Relaxed structures: MgNb2O6

In MgNb2O6, every Mg atom was replaced by Mn or Ni. Each began in the structure of MgNb2O6, and the atoms and the lattice relaxed within its symmetry.

NiNb2O6 (P42/mnm), spin-polarized, unstable to distortion according to a learned potential, relaxed in PBEsol (VASP):
{"group": "P4_2/mnm", "cell": {"a": 4.719, "c": 8.964}, "sites": [["Nb", "4e", 0, 0, 0.3308], ["Ni", "2a", 0, 0, 0], ["O", "4f", 0.1933, 0.8067, 0.5], ["O", "8j", 0.2022, 0.7978, 0.171]]}

MnNb2O6 (P42/mnm), held on the lattice of MgNb2O6, spin-polarized, relaxed in PBEsol (VASP):
{"group": "P4_2/mnm", "cell": {"a": 4.723, "c": 9.15}, "sites": [["Mn", "2a", 0, 0, 0], ["Nb", "4e", 0, 0, 0.3335], ["O", "4f", 0.192, 0.808, 0.5], ["O", "8j", 0.2041, 0.7959, 0.1755]]}
